Computed properties of WMoSSe3 (Pm)

The starting structure is that of MoSe2 (P6_3/mmc), with 1/4 of the Se replaced by S and 1/2 of the Mo replaced by W in one ordered arrangement.

How was it computed?
VASP relaxed the cell in r2SCAN+D3(BJ), with PBE PAW potentials (S, Se, Mo_sv, W_sv), a 450 eV cutoff, Gaussian smearing of 0.02 eV. That geometry also served for the hybrid HSE06@PBE (GPAW).

Computing times, on virtual CPUs of a shared Intel Xeon server
Method | k-points | One run
r2SCAN+D3(BJ) (VASP) | 4×7×2 | not given
r2SCAN+D3(BJ) (GPAW) | 4×7×2 | 4.4 min on 8 CPUs
r2SCAN (GPAW) | 4×7×2 | 4.4 min on 8 CPUs
HSE06@PBE (GPAW) | 3×4×1 | 1.7 min on 2 CPUs
One run is the wall time to compute the 12-atom cell from scratch, at fixed geometry with those k-points, plus any analysis of its bands, orbitals and charges, which differs between methods.

Spin-orbit coupling is left out of the properties listed below, though the crystal holds W. The formation energy's elemental references include the S8 molecule.

Where are the atoms?
Monoclinic, Pm (No. 6), with a = 5.657 Å, b = 3.268 Å, c = 12.898 Å, β = 90.0°
S 1a (0.332, 0, 0.3694), 1b (0.167, 1/2, 0.8696)
Se 1a (0.331, 0, 0.1208), 1b (0.169, 1/2, 0.6204), 1b (0.833, 1/2, 0.1234), 1a (0.667, 0, 0.6236), 1b (0.832, 1/2, 0.3819), 1a (0.668, 0, 0.8817)
Mo 1a (0.330, 0, 0.7522), 1a (0.663, 0, 0.2521)
W 1b (0.168, 1/2, 0.2525), 1b (0.839, 1/2, 0.7523)

What does the calculation predict?
Property | Method and value
Band gap (eV) | r2SCAN+D3(BJ) gives 0.97, HSE06@PBE gives 1.30
Formation energy (eV/atom) | r2SCAN+D3(BJ) gives −0.766
Volume per atom (Å³) | r2SCAN+D3(BJ) gives 19.87
Harmonic-mean hole mass (m_e) | r2SCAN+D3(BJ) gives 0.85

In r2SCAN+D3(BJ) the gap is indirect; the valence edge is mainly Mo d and W d; the conduction edge is mainly Mo d.

What is known of its stability?
At 0 K, the machine-learned potential PET-MAD-S 1.6+D3(BJ) finds no imaginary vibration in a supercell of 24 atoms.